Relaxed structures: MgZnO2

A uniaxial stress strained MgZnO2 along [010]. Positive strain is tensile. Indices refer to the conventional cell of the ordered crystal (Cm). On the cubic axes of the simpler crystal in which Mg and Zn aren't told apart, [010] is of the type <110>. The atoms and the rest of the lattice relaxed, so that the only stress is the imposed one.

MgZnO2 (Cm), -2.4% uniaxial strain along [010], relaxed in r2SCAN (VASP):
{"group": "Cm", "cell": {"a": 10.686, "b": 3.155, "c": 9.264, "beta": 115.68}, "sites": [["Mg", "2a", 0.0004, 0, 0.9992], ["Mg", "2a", 0.3344, 0, 0.1674], ["Mg", "2a", 0.4997, 0.5, 0.5013], ["O", "2a", 0, 0.5, 0.6249], ["O", "2a", 0.1643, 0, 0.4582], ["O", "2a", 0.1675, 0, 0.9624], ["O", "2a", 0.3342, 0.5, 0.7937], ["O", "2a", 0.336, 0.5, 0.2932], ["O", "2a", 0.4982, 0, 0.1231], ["Zn", "2a", 0.1661, 0.5, 0.8326], ["Zn", "2a", 0.167, 0.5, 0.3299], ["Zn", "2a", 0.3323, 0, 0.6641]]}

MgZnO2 (Cm), -2.4% uniaxial strain along [010], relaxed in PBEsol (VASP):
{"group": "Cm", "cell": {"a": 10.696, "b": 3.162, "c": 9.264, "beta": 115.67}, "sites": [["Mg", "2a", 0.0001, 0, 0.4979], ["Mg", "2a", 0.1656, 0.5, 0.8324], ["Mg", "2a", 0.4996, 0.5, 0.0013], ["O", "2a", 0.0001, 0.5, 0.374], ["O", "2a", 0.0014, 0.5, 0.8767], ["O", "2a", 0.1643, 0, 0.7064], ["O", "2a", 0.1666, 0, 0.2073], ["O", "2a", 0.3323, 0.5, 0.0384], ["O", "2a", 0.3355, 0.5, 0.5422], ["Zn", "2a", 0.1679, 0.5, 0.336], ["Zn", "2a", 0.3329, 0, 0.6701], ["Zn", "2a", 0.3338, 0, 0.1673]]}

MgZnO2 (Cm), -1.2% uniaxial strain along [010], relaxed in r2SCAN (VASP):
{"group": "Cm", "cell": {"a": 10.684, "b": 3.194, "c": 9.172, "beta": 115.42}, "sites": [["Mg", "2a", 0.0003, 0, 0.9995], ["Mg", "2a", 0.3343, 0, 0.168], ["Mg", "2a", 0.4998, 0.5, 0.502], ["O", "2a", 0.0002, 0.5, 0.6247], ["O", "2a", 0.1642, 0, 0.4575], ["O", "2a", 0.1676, 0, 0.962], ["O", "2a", 0.3341, 0.5, 0.7929], ["O", "2a", 0.336, 0.5, 0.2929], ["O", "2a", 0.498, 0, 0.1225], ["Zn", "2a", 0.1664, 0.5, 0.8335], ["Zn", "2a", 0.1668, 0.5, 0.3302], ["Zn", "2a", 0.3322, 0, 0.6643]]}

MgZnO2 (Cm), -1.2% uniaxial strain along [010], relaxed in PBEsol (VASP):
{"group": "Cm", "cell": {"a": 10.693, "b": 3.201, "c": 9.171, "beta": 115.4}, "sites": [["Mg", "2a", 0.0001, 0, 0.4973], ["Mg", "2a", 0.1657, 0.5, 0.832], ["Mg", "2a", 0.4996, 0.5, 0.0009], ["O", "2a", 0.0001, 0.5, 0.3745], ["O", "2a", 0.0014, 0.5, 0.8772], ["O", "2a", 0.1643, 0, 0.7069], ["O", "2a", 0.1666, 0, 0.2079], ["O", "2a", 0.3322, 0.5, 0.039], ["O", "2a", 0.3354, 0.5, 0.5426], ["Zn", "2a", 0.168, 0.5, 0.3354], ["Zn", "2a", 0.3329, 0, 0.6695], ["Zn", "2a", 0.3337, 0, 0.1667]]}

MgZnO2 (Cm), +1.2% uniaxial strain along [010], relaxed in r2SCAN (VASP):
{"group": "Cm", "cell": {"a": 10.683, "b": 3.271, "c": 8.974, "beta": 114.83}, "sites": [["Mg", "2a", 0.0007, 0, 0.0007], ["Mg", "2a", 0.3341, 0, 0.1684], ["Mg", "2a", 0.4997, 0.5, 0.5028], ["O", "2a", 0.1645, 0, 0.4568], ["O", "2a", 0.1675, 0, 0.9605], ["O", "2a", 0.3342, 0.5, 0.7923], ["O", "2a", 0.3359, 0.5, 0.2915], ["O", "2a", 0.4984, 0, 0.1218], ["O", "2a", 0.4998, 0, 0.6233], ["Zn", "2a", 0.1661, 0.5, 0.834], ["Zn", "2a", 0.1672, 0.5, 0.3317], ["Zn", "2a", 0.332, 0, 0.6662]]}

MgZnO2 (Cm), +1.2% uniaxial strain along [010], relaxed in PBEsol (VASP):
{"group": "Cm", "cell": {"a": 10.692, "b": 3.279, "c": 8.97, "beta": 114.81}, "sites": [["Mg", "2a", 0.0001, 0, 0.4961], ["Mg", "2a", 0.1659, 0.5, 0.8311], ["Mg", "2a", 0.4995, 0.5, 0], ["O", "2a", 0, 0.5, 0.3754], ["O", "2a", 0.0014, 0.5, 0.8781], ["O", "2a", 0.1644, 0, 0.7079], ["O", "2a", 0.1666, 0, 0.209], ["O", "2a", 0.3323, 0.5, 0.0403], ["O", "2a", 0.3354, 0.5, 0.5437], ["Zn", "2a", 0.168, 0.5, 0.3344], ["Zn", "2a", 0.333, 0, 0.6684], ["Zn", "2a", 0.3335, 0, 0.1656]]}

MgZnO2 (Cm), +2.4% uniaxial strain along [010], relaxed in r2SCAN (VASP):
{"group": "Cm", "cell": {"a": 10.685, "b": 3.31, "c": 8.866, "beta": 114.51}, "sites": [["Mg", "2a", 0.0006, 0, 0.001], ["Mg", "2a", 0.334, 0, 0.169], ["Mg", "2a", 0.4998, 0.5, 0.5035], ["O", "2a", 0.1645, 0, 0.4562], ["O", "2a", 0.1675, 0, 0.96], ["O", "2a", 0.3342, 0.5, 0.7916], ["O", "2a", 0.3358, 0.5, 0.2911], ["O", "2a", 0.4983, 0, 0.1212], ["O", "2a", 0.4999, 0, 0.623], ["Zn", "2a", 0.1663, 0.5, 0.8348], ["Zn", "2a", 0.167, 0.5, 0.332], ["Zn", "2a", 0.3321, 0, 0.6666]]}

MgZnO2 (Cm), +2.4% uniaxial strain along [010], relaxed in PBEsol (VASP):
{"group": "Cm", "cell": {"a": 10.694, "b": 3.318, "c": 8.859, "beta": 114.48}, "sites": [["Mg", "2a", 0, 0, 0.4955], ["Mg", "2a", 0.166, 0.5, 0.8307], ["Mg", "2a", 0.4994, 0.5, 0.9995], ["O", "2a", 0, 0.5, 0.3759], ["O", "2a", 0.0014, 0.5, 0.8786], ["O", "2a", 0.1644, 0, 0.7084], ["O", "2a", 0.1665, 0, 0.2096], ["O", "2a", 0.3323, 0.5, 0.0409], ["O", "2a", 0.3353, 0.5, 0.5442], ["Zn", "2a", 0.1681, 0.5, 0.3339], ["Zn", "2a", 0.333, 0, 0.6679], ["Zn", "2a", 0.3334, 0, 0.165]]}

MgZnO2 (Cm), +2.4% uniaxial strain along [010], other dimensions held, relaxed in r2SCAN (VASP):
{"group": "Cm", "cell": {"a": 10.682, "b": 3.31, "c": 9.076, "beta": 115.14}, "sites": [["Mg", "2a", 0.0006, 0, 0.0012], ["Mg", "2a", 0.3342, 0, 0.1689], ["Mg", "2a", 0.4996, 0.5, 0.5033], ["O", "2a", 0.1646, 0, 0.4564], ["O", "2a", 0.1674, 0, 0.9595], ["O", "2a", 0.3341, 0.5, 0.7914], ["O", "2a", 0.3357, 0.5, 0.2908], ["O", "2a", 0.4986, 0, 0.1214], ["O", "2a", 0.4997, 0, 0.6225], ["Zn", "2a", 0.1659, 0.5, 0.8345], ["Zn", "2a", 0.1673, 0.5, 0.3329], ["Zn", "2a", 0.3323, 0, 0.667]]}

MgZnO2 (Cm), +2.4% uniaxial strain along [010], other dimensions held, relaxed in PBEsol (VASP):
{"group": "Cm", "cell": {"a": 10.692, "b": 3.318, "c": 9.073, "beta": 115.11}, "sites": [["Mg", "2a", 0, 0, 0.4955], ["Mg", "2a", 0.1658, 0.5, 0.8305], ["Mg", "2a", 0.4996, 0.5, 0.9995], ["O", "2a", 0.0001, 0.5, 0.3761], ["O", "2a", 0.0012, 0.5, 0.8786], ["O", "2a", 0.1645, 0, 0.7085], ["O", "2a", 0.1668, 0, 0.2099], ["O", "2a", 0.3323, 0.5, 0.0411], ["O", "2a", 0.3352, 0.5, 0.5443], ["Zn", "2a", 0.1679, 0.5, 0.3335], ["Zn", "2a", 0.3329, 0, 0.6676], ["Zn", "2a", 0.3337, 0, 0.165]]}
